Relaxed structures: CrCo2Al

Biaxial strain was applied to CrCo2Al in the (001) plane. Positive strain is tensile. The atoms and the rest of the lattice relaxed, so that the only stress is the imposed one.

CrCo2Al (Fm-3m), +0.8% biaxial strain in the (001) plane, spin-polarized, relaxed in PBEsol (VASP):
{"group": "I4/mmm", "cell": {"a": 4.017, "c": 5.58}, "sites": [["Al", "2a", 0, 0, 0], ["Co", "4d", 0, 0.5, 0.25], ["Cr", "2b", 0, 0, 0.5]]}

CrCo2Al (Fm-3m), +1.6% biaxial strain in the (001) plane, spin-polarized, relaxed in PBEsol (VASP):
{"group": "I4/mmm", "cell": {"a": 4.049, "c": 5.523}, "sites": [["Al", "2a", 0, 0, 0], ["Co", "4d", 0, 0.5, 0.25], ["Cr", "2b", 0, 0, 0.5]]}

CrCo2Al (Fm-3m), +2.4% biaxial strain in the (001) plane, spin-polarized, relaxed in PBEsol (VASP):
{"group": "I4/mmm", "cell": {"a": 4.081, "c": 5.47}, "sites": [["Al", "2a", 0, 0, 0], ["Co", "4d", 0, 0.5, 0.25], ["Cr", "2b", 0, 0, 0.5]]}

CrCo2Al (Fm-3m), +2.4% biaxial strain in the (001) plane, other dimensions held, spin-polarized, relaxed in PBEsol (VASP):
{"group": "I4/mmm", "cell": {"a": 4.081, "c": 5.636}, "sites": [["Al", "2a", 0, 0, 0], ["Co", "4d", 0, 0.5, 0.25], ["Cr", "2b", 0, 0, 0.5]]}
